Sn2GeMgSe4 (Pm)

This crystal was built from Sn3ZnO4 (Pm; itself made from SnO by substitution) by replacing 33.3% of the Sn by Ge in an ordered pattern, then replacing O by Se, then replacing Zn by Mg.

We optimised the atoms and lattice with plane-wave r2SCAN+rVV10 in our DFT code, keeping the symmetry. For comparison we relaxed it with rVV10 (our DFT code).

Computing times, on virtual CPUs of a shared AMD EPYC server
Method | k-points | One run
r2SCAN+rVV10 (our DFT code) | 9×9×4 | 3.4 min on 2 CPUs
r2SCAN+rVV10 (VASP) | 9×9×4 | not given
rVV10 (our DFT code) | 9×9×4 | 2.8 min on 1 CPU
r2SCAN (our DFT code) | 9×9×4 | 4.5 min on 4 CPUs
HSE06 (our DFT code) | 9×9×4 | 2.8 min on 12 CPUs
One run is the wall time to compute the 8-atom cell from scratch, at fixed geometry with those k-points, plus any analysis of its bands, orbitals and charges, which differs between methods.

data_Sn2GeMgSe4
_symmetry_space_group_name_H-M 'Pm'
_symmetry_Int_Tables_number 6
_cell_length_a 4.292
_cell_length_b 4.022
_cell_length_c 11.68
_cell_angle_alpha 90
_cell_angle_beta 97.91
_cell_angle_gamma 90
loop_
_atom_site_label
_atom_site_fract_x
_atom_site_fract_y
_atom_site_fract_z
Se1 0.2583 0 0.586
Se2 0.8848 0.5 0.7928
Se3 0.0477 0 0.0828
Se4 0.6417 0.5 0.3376
Mg1 0.6738 0.5 0.5642
Ge1 0.2698 0 0.8022
Sn1 0.6299 0.5 0.0127
Sn2 0.094 0 0.3218

Mg has 6 Se at 2.63 to 3.20 Å; Ge has 3 Se at 2.52 to 2.60 Å.

Formation energy (eV/atom): r2SCAN+rVV10 gives −0.600, rVV10 gives −0.572
Volume per atom (Å³): r2SCAN+rVV10 gives 24.96, rVV10 gives 26.67

It has no band gap in r2SCAN+rVV10.